Relaxed structures: Ge4SeTe3

In Ge4SeTe3, a fraction x of the Te atoms was replaced by S. Every composition used one cell of 16 atoms with 6 of these sites, and the atoms and the lattice relaxed.

Ge4SeTe3 (Pm), relaxed in PBEsol (GPAW):
{"group": "Pm", "cell": {"a": 4.188, "b": 4.109, "c": 11.718, "beta": 91.8}, "sites": [["Ge", "1a", 0.1957, 0, 0.3764], ["Ge", "1a", 0.2277, 0, 0.8791], ["Ge", "1b", 0.7307, 0.5, 0.6307], ["Ge", "1b", 0.7517, 0.5, 0.1436], ["Se", "1b", 0.7863, 0.5, 0.3661], ["Te", "1a", 0.2604, 0, 0.6165], ["Te", "1a", 0.2817, 0, 0.119], ["Te", "1b", 0.7657, 0.5, 0.8686]]}

Ge4SeTe3 (Pm), relaxed in rVV10 (Quantum ESPRESSO):
{"group": "Pm", "cell": {"a": 4.421, "b": 4.224, "c": 12.194, "beta": 93.98}, "sites": [["Ge", "1a", 0.1881, 0, 0.3785], ["Ge", "1a", 0.2198, 0, 0.8826], ["Ge", "1b", 0.7133, 0.5, 0.6321], ["Ge", "1b", 0.736, 0.5, 0.1448], ["Se", "1b", 0.7981, 0.5, 0.3631], ["Te", "1a", 0.2702, 0, 0.6144], ["Te", "1a", 0.2935, 0, 0.1185], ["Te", "1b", 0.7809, 0.5, 0.8659]]}

Ge4SeTe2S (Cm), relaxed in PBEsol (GPAW):
{"group": "Cm", "cell": {"a": 8.306, "b": 8.081, "c": 11.971, "beta": 107.68}, "sites": [["Ge", "2a", 0.179, 0, 0.1167], ["Ge", "2a", 0.1913, 0.5, 0.1056], ["Ge", "2a", 0.403, 0.5, 0.6072], ["Ge", "2a", 0.4105, 0, 0.6291], ["Ge", "4b", 0.037, 0.2249, 0.3789], ["Ge", "4b", 0.2945, 0.2748, 0.8645], ["S", "2a", 0.1064, 0.5, 0.8875], ["S", "2a", 0.3384, 0.5, 0.3823], ["Se", "4b", 0.1993, 0.2591, 0.6307], ["Te", "2a", 0.0804, 0, 0.8726], ["Te", "2a", 0.3239, 0, 0.389], ["Te", "4b", 0.4527, 0.2457, 0.1309]]}

Ge4SeTe2S (Cm), relaxed in rVV10 (Quantum ESPRESSO):
{"group": "Cm", "cell": {"a": 8.723, "b": 8.297, "c": 12.317, "beta": 105.82}, "sites": [["Ge", "2a", 0.1696, 0, 0.1134], ["Ge", "2a", 0.1807, 0.5, 0.1026], ["Ge", "2a", 0.4009, 0.5, 0.6052], ["Ge", "2a", 0.4039, 0, 0.6286], ["Ge", "4b", 0.032, 0.2268, 0.3753], ["Ge", "4b", 0.29, 0.2741, 0.861], ["S", "2a", 0.1116, 0.5, 0.8889], ["S", "2a", 0.345, 0.5, 0.3862], ["Se", "4b", 0.2082, 0.2609, 0.634], ["Te", "2a", 0.0867, 0, 0.875], ["Te", "2a", 0.3285, 0, 0.393], ["Te", "4b", 0.4565, 0.2472, 0.1332]]}

Ge4SeTeS2 (Pm), relaxed in PBEsol (GPAW):
{"group": "Pm", "cell": {"a": 4.04, "b": 3.909, "c": 11.305, "beta": 92.45}, "sites": [["Ge", "1a", 0.2243, 0, 0.389], ["Ge", "1a", 0.2614, 0, 0.9023], ["Ge", "1b", 0.69, 0.5, 0.6127], ["Ge", "1b", 0.7048, 0.5, 0.1308], ["S", "1a", 0.283, 0, 0.6058], ["S", "1a", 0.3014, 0, 0.1188], ["Se", "1b", 0.7655, 0.5, 0.3713], ["Te", "1b", 0.7696, 0.5, 0.8694]]}

Ge4SeTeS2 (Pm), relaxed in rVV10 (Quantum ESPRESSO):
{"group": "Pm", "cell": {"a": 4.253, "b": 4.012, "c": 11.73, "beta": 94.94}, "sites": [["Ge", "1a", 0.2095, 0, 0.3896], ["Ge", "1a", 0.2547, 0, 0.9022], ["Ge", "1b", 0.682, 0.5, 0.6182], ["Ge", "1b", 0.6989, 0.5, 0.1362], ["S", "1a", 0.2929, 0, 0.6028], ["S", "1a", 0.3151, 0, 0.1163], ["Se", "1b", 0.7754, 0.5, 0.3682], ["Te", "1b", 0.7715, 0.5, 0.8664]]}

Ge8Se2TeS5 (Cm), relaxed in rVV10 (Quantum ESPRESSO):
{"group": "Cm", "cell": {"a": 8.553, "b": 7.856, "c": 12.157, "beta": 108.29}, "sites": [["Ge", "2a", 0.0332, 0.5, 0.8765], ["Ge", "2a", 0.042, 0, 0.8853], ["Ge", "2a", 0.285, 0, 0.382], ["Ge", "2a", 0.2892, 0.5, 0.3904], ["Ge", "4b", 0.1593, 0.2499, 0.6098], ["Ge", "4b", 0.4101, 0.2303, 0.105], ["S", "2a", 0.2104, 0, 0.1081], ["S", "4b", 0.0975, 0.2494, 0.3929], ["S", "4b", 0.349, 0.2484, 0.8889], ["Se", "2a", 0.447, 0, 0.612], ["Se", "2a", 0.4572, 0.5, 0.6258], ["Te", "2a", 0.2042, 0.5, 0.1265]]}

Ge4SeS3 (Pm), relaxed in PBEsol (GPAW):
{"group": "Pm", "cell": {"a": 3.866, "b": 3.808, "c": 10.827, "beta": 91.62}, "sites": [["Ge", "1a", 0.2215, 0, 0.8833], ["Ge", "1a", 0.2467, 0, 0.3879], ["Ge", "1b", 0.7172, 0.5, 0.1211], ["Ge", "1b", 0.7234, 0.5, 0.6331], ["S", "1a", 0.273, 0, 0.1136], ["S", "1a", 0.2811, 0, 0.619], ["S", "1b", 0.7704, 0.5, 0.8714], ["Se", "1b", 0.7667, 0.5, 0.3707]]}

Ge4SeS3 (Pm), relaxed in rVV10 (Quantum ESPRESSO):
{"group": "Pm", "cell": {"a": 4.118, "b": 3.901, "c": 11.304, "beta": 94.51}, "sites": [["Ge", "1a", 0.2028, 0, 0.8857], ["Ge", "1a", 0.2293, 0, 0.3902], ["Ge", "1b", 0.699, 0.5, 0.1272], ["Ge", "1b", 0.7103, 0.5, 0.6372], ["S", "1a", 0.2878, 0, 0.1104], ["S", "1a", 0.3024, 0, 0.6157], ["S", "1b", 0.7884, 0.5, 0.8665], ["Se", "1b", 0.7801, 0.5, 0.367]]}
